Relaxed structures: La6NbO12

In La6NbO12, one La atom in 12 was replaced by Ca, Sr or Pr. All runs used one cell of 38 atoms, in which the atoms and the lattice relaxed.

Ca substituting for La in La6NbO12 (R-3), 1 in 12, relaxed in r2SCAN:
38
Lattice="5.134 -2.9729 6.5919 -5.1469 -2.9925 6.5931 -0.0102 -5.9584 -6.5894" pbc="T T T"
O -1.383 -7.652 -2.579
O 2.113 -6.31 -2.583
O -0.767 -3.935 -2.558
O 0.765 -8.028 -0.689
O -2.134 -5.624 -0.678
O 1.328 -4.244 -0.709
La -1.624 -7.822 -0.126
La 2.361 -6.408 -0.125
Ca -0.816 -3.706 -0.127
Nb -0.006 -0.012 0.001
O -3.986 -7.64 1.044
O 3.441 -8.549 1.066
O 0.528 -1.58 1.088
O -0.512 -4.35 2.21
O -1.163 -7.262 2.253
O 1.685 -6.337 2.26
La -2.718 -3.459 3.118
La -0.813 -9.609 3.177
La 3.538 -4.847 3.197
Nb -0.021 -5.937 3.27
La 2.723 -8.462 3.449
La -3.561 -7.086 3.44
La 0.796 -2.331 3.437
O 0.52 -7.623 4.345
O -1.695 -5.592 4.341
O 1.148 -4.688 4.345
O 3.977 -4.192 5.529
O -3.473 -3.345 5.526
O -0.559 -10.242 5.556
La 0.77 -8.269 6.721
La -2.478 -5.499 6.724
La 1.649 -4.133 6.714
O -1.416 -7.643 7.302
O 2.169 -6.322 7.25
O -0.801 -3.95 7.286
O 0.754 -7.987 9.18
O -2.143 -5.63 9.198
O 1.377 -4.284 9.166

Ca substituting for La in La6NbO12 (R-3), 1 in 12, relaxed in PBEsol:
38
Lattice="5.0897 -2.9464 6.5438 -5.0999 -2.9657 6.5431 -0.0114 -5.906 -6.5408" pbc="T T T"
O -1.377 -7.583 -2.556
O 2.095 -6.262 -2.56
O -0.757 -3.899 -2.539
O 0.752 -7.959 -0.69
O -2.119 -5.573 -0.687
O 1.324 -4.211 -0.709
La -1.615 -7.755 -0.128
La 2.344 -6.354 -0.125
Ca -0.81 -3.669 -0.132
Nb -0.005 -0.007 0.001
O -3.942 -7.56 1.033
O 3.395 -8.471 1.057
O 0.534 -1.571 1.086
O -1.163 -7.208 2.236
O 1.685 -6.281 2.243
O -0.513 -4.297 2.195
La -0.803 -9.518 3.15
La -2.688 -3.432 3.093
Nb -0.02 -5.888 3.248
La 3.503 -4.805 3.173
La 2.696 -8.386 3.423
La -3.523 -7.023 3.414
La 0.788 -2.316 3.413
O 0.521 -7.567 4.311
O -1.693 -5.541 4.31
O 1.148 -4.636 4.314
O -0.56 -10.138 5.515
O 3.936 -4.169 5.49
O -3.427 -3.318 5.482
La 0.765 -8.198 6.673
La -2.459 -5.447 6.674
La 1.64 -4.094 6.666
O 2.144 -6.271 7.208
O -0.785 -3.913 7.238
O -1.407 -7.571 7.256
O 0.745 -7.922 9.11
O -2.12 -5.572 9.126
O 1.374 -4.246 9.094

Sr substituting for La in La6NbO12 (R-3), 1 in 12, relaxed in r2SCAN:
38
Lattice="5.1469 -2.9755 6.6096 -5.179 -2.9964 6.6253 -0.002 -5.9772 -6.6199" pbc="T T T"
O -0.755 -3.976 -2.67
O -1.383 -7.685 -2.599
O 2.137 -6.34 -2.61
O 1.44 -4.278 -0.755
O 0.764 -8.036 -0.706
O -2.217 -5.675 -0.732
La -1.634 -7.839 -0.137
La 2.393 -6.437 -0.145
Sr -0.809 -3.669 -0.12
O 3.462 -8.582 1.049
O -4.002 -7.66 1.039
O 0.541 -1.577 1.084
O -1.174 -7.262 2.256
O 1.664 -6.341 2.25
O -0.529 -4.327 2.304
La -0.826 -9.633 3.18
La 3.538 -4.857 3.187
La -2.753 -3.461 3.166
Nb -0.021 -5.958 3.303
La 2.722 -8.487 3.449
La -3.559 -7.115 3.437
La 0.794 -2.339 3.451
O 0.503 -7.632 4.359
O -1.701 -5.613 4.371
O 1.169 -4.718 4.377
O 3.996 -4.173 5.524
O -0.568 -10.263 5.571
O -3.488 -3.352 5.56
Nb 5.136 -2.983 6.613
La 0.762 -8.286 6.744
La 1.619 -4.126 6.747
La -2.467 -5.503 6.753
O -1.425 -7.669 7.348
O 2.053 -6.32 7.343
O -0.803 -3.95 7.323
O 0.74 -8.009 9.236
O -2.172 -5.637 9.226
O 1.366 -4.267 9.211

Sr substituting for La in La6NbO12 (R-3), 1 in 12, relaxed in PBEsol:
38
Lattice="5.1019 -2.948 6.5621 -5.133 -2.9726 6.5753 -0.0057 -5.9178 -6.5674" pbc="T T T"
O -1.381 -7.606 -2.569
O 2.115 -6.285 -2.583
O -0.75 -3.937 -2.647
O 1.431 -4.239 -0.756
O 0.748 -7.961 -0.702
O -2.198 -5.617 -0.724
La -1.628 -7.769 -0.132
La 2.373 -6.375 -0.141
Sr -0.8 -3.63 -0.122
O 3.412 -8.498 1.046
O -3.96 -7.578 1.033
O 0.545 -1.573 1.08
O -1.173 -7.208 2.242
O 1.661 -6.283 2.235
O -0.532 -4.271 2.289
La -2.725 -3.437 3.142
La -0.819 -9.537 3.159
La 3.503 -4.814 3.165
Nb -0.022 -5.905 3.283
La 2.693 -8.404 3.427
La -3.528 -7.048 3.413
La 0.784 -2.325 3.427
O 0.503 -7.574 4.329
O -1.702 -5.561 4.34
O 1.166 -4.661 4.345
O -0.572 -10.153 5.535
O 3.952 -4.145 5.483
O -3.444 -3.327 5.517
Nb 5.093 -2.952 6.565
La 0.75 -8.216 6.701
La -2.449 -5.455 6.704
La 1.612 -4.084 6.697
O -1.42 -7.595 7.308
O 2.033 -6.267 7.291
O -0.788 -3.913 7.275
O 1.361 -4.234 9.137
O 0.73 -7.941 9.163
O -2.151 -5.578 9.154
